Computed properties of Ta4TiCrFe2 (P4/mmm)

Ta4TiCrFe2 was modelled from Ta2NbFe (P4/mmm) by making a 1 + 1 superlattice of Nb and Ti (001) planes, then replacing Nb by Cr.

Method
The geometry is from PBEsol (VASP, 500 eV cutoff) under symmetry constraints. Values from the machine-learned potential MACE-MPA-0 follow a separate relaxation.

Computing times, on virtual CPUs of a shared AMD EPYC server
Method | k-points | One run
PBEsol (VASP) | 12×12×3 | not given
r2SCAN+SOC (VASP) | 12×12×3 | not given
rMS-RPBEl (VASP) | 12×12×3 | not given
r2SCAN (our DFT code) | 12×12×3 | 3.9 min on 2 CPUs
MACE-MPA-0 | n/a | under 1 s on 1 CPU
PBEsol+DMFT (w2dynamics) | 12×12×4 | not given
One run is the wall time to compute the 8-atom cell from scratch, at fixed geometry with those k-points, plus any analysis of its bands, orbitals and charges, which differs between methods. DMFT's k-points and times are for primitive cells, which can have fewer atoms, and one run covers its bands and all the iterations of its loop.

The anisotropy is the energy with the spins across an axis, as a mean over such directions, less that with them along it. Here that axis is the crystal's main axis of symmetry. It is the spin-orbit part alone, with no dipolar or shape energy, for a perfectly ordered crystal at 0 K, from the magnetic force theorem on a finer k-mesh than the one listed (in the first method, 21×21×5). In tests on 17 metals, PBEsol gave the measured sign for 16, but came within a factor of two for only 10. The spins were started parallel, and another order may lie lower.

Properties
Property | PBEsol | MACE-MPA-0
Formation energy (eV/atom) | −0.130 | −0.127
Spin moment per atom (μB) | 0.06 | n/a
Volume per atom (Å³) | 14.64 | 15.28
Magnetocrystalline anisotropy (positive for an easy axis), in meV/atom | −0.041 | n/a

It has no band gap in PBEsol. With levels on about a quarter more k-points along each axis than its usual fine mesh, PBEsol gives a magnetocrystalline anisotropy (positive for an easy axis) of −0.023 meV/atom. The hybrid HSE06 in our DFT code has no result, as its electronic state failed the program's own checks. Dynamical mean-field theory (PBEsol+DMFT in w2dynamics; U = 4.5 eV and J = 0.7 eV on Cr d; U = 6.6 eV and J = 0.82 eV on Fe d; U = 3.7 eV and J = 0.57 eV on Ti d) describes the paramagnet at 600 K. Such results depend on U and J. The paramagnet is a Fermi liquid. It has a mass enhancement of 1.4 and no large unscreened d moment.

Stability
At 0 K, MACE-MPA-0 finds no imaginary vibration in a supercell of 32 atoms.

Structure
The crystal is tetragonal (P4/mmm). Its primitive cell in extended XYZ format, in Å:
8
Lattice="3.0474 0 0 0 3.0474 0 0 0 12.6108" pbc="T T T"
Fe 1.524 1.524 3.273
Fe 1.524 1.524 9.338
Ti 1.524 1.524 0
Cr 1.524 1.524 6.305
Ta 0 0 1.78
Ta 0 0 7.81
Ta 0 0 4.801
Ta 0 0 10.831